Tetragonal AuNi2Zn from first principles

This crystal was derived from AuCu2Zn (I-4m2) by replacing Cu by Ni.

Method
r2SCAN: meta-GGA DFT (our DFT code), gave the structure
HSE06: hybrid DFT (our DFT code), relaxed for itself

Computing times, on virtual CPUs of a shared AMD EPYC server
Method | k-points | One run
r2SCAN (our DFT code) | 13×13×13 | 75 s on 1 CPU
TM (VASP) | 13×13×13 | not given
LAK (VASP) | 13×13×13 | not given
HSE06 (our DFT code) | 11×11×11 | 48 s on 8 CPUs
HSEsol (our DFT code) | 11×11×11 | 44 s on 8 CPUs
One run is the wall time to compute the 4-atom cell from scratch, at fixed geometry with those k-points, plus any analysis of its bands, orbitals and charges, which differs between methods.

The properties listed below are for a state with no moment on Ni. The plasma energy is the unscreened one, from the bands' slopes on the Fermi surface, which was sampled on a fine grid of its own, and not on the k-mesh. It is not the plasmon's energy, which is shifted by transitions between bands. Among metals that have been measured, Drude fits to optical data mostly come within 10% of such values for simple and noble metals. They are up to about 40% lower for transition metals and their compounds, and lower still for strongly correlated ones. The mean over directions is a root mean square. Spin-orbit coupling can matter with Au: in tests on metals with 5d elements, it lowered the plasma energy by 5% typically and 17% at most. The resistivity is only the part that phonons cause in a perfect, ordered crystal, by the Boltzmann equation with harmonic phonons and no thermal expansion. In tests, half of 74 compounds measured 1.1 to 2 times r2SCAN's value, or 1.2 to 2.1 times PBEsol's, in part from their defects. A quarter measured more, carbides often several times as much, and a few about a third less than was computed. Spin-orbit coupling is left out, and can matter with Au: in tests with Ta, W, Re, Ir and Pt, leaving it out put the resistivity 4 to 36% low. The mean over directions is the inverse of the mean conductivity, and is near a polycrystal's value. HSE06 tends to make a metal's bands too wide and its moments too large, so a GGA is often nearer to measurement.

Properties
Property | Method and value
Formation energy (eV/atom) | r2SCAN gives −0.065, HSE06 gives −0.038
Volume per atom (Å³) | r2SCAN gives 12.80, HSE06 gives 12.94
Resistivity from phonons at 300 K (mean over directions), in μΩ cm | r2SCAN gives 7.86
Drude plasma energy (mean over directions), in eV | r2SCAN gives 4.73

It has no band gap in r2SCAN, and the states at the Fermi level are mainly Ni d. It has none in HSE06 or HSEsol either.

Stability
At 0 K, r2SCAN finds no imaginary vibration in a supercell of 500 atoms.

Structure
The crystal is tetragonal (I-4m2). Its primitive cell in POSCAR format:
AuNi2Zn
1.0
-1.877 1.877 3.6328
1.877 -1.877 3.6328
1.877 1.877 -3.6328
Ni Zn Au
2 1 1
Direct
0 0 0
0.25 0.75 0.5
0.75 0.25 0.5
0.5 0.5 0